Relaxed structures: Fe2Co2Ni3

In Fe2Co2Ni3, every Ni atom was replaced by Pd, Pt or Au. Each began in the structure of Fe2Co2Ni3, and the atoms and the lattice relaxed within its symmetry.

Fe2Co2Au3 (I4mm), held on the lattice of Fe2Co2Ni3, spin-polarized, relaxed in PBE (VASP):
{"group": "I4mm", "cell": {"a": 2.496, "c": 24.951}, "sites": [["Au", "2a", 0, 0, 0.5758], ["Au", "2a", 0, 0, 0.7214], ["Au", "2a", 0, 0, 0.9888], ["Co", "2a", 0, 0, 0.1483], ["Co", "2a", 0, 0, 0.8551], ["Fe", "2a", 0, 0, 0.2962], ["Fe", "2a", 0, 0, 0.4144]]}
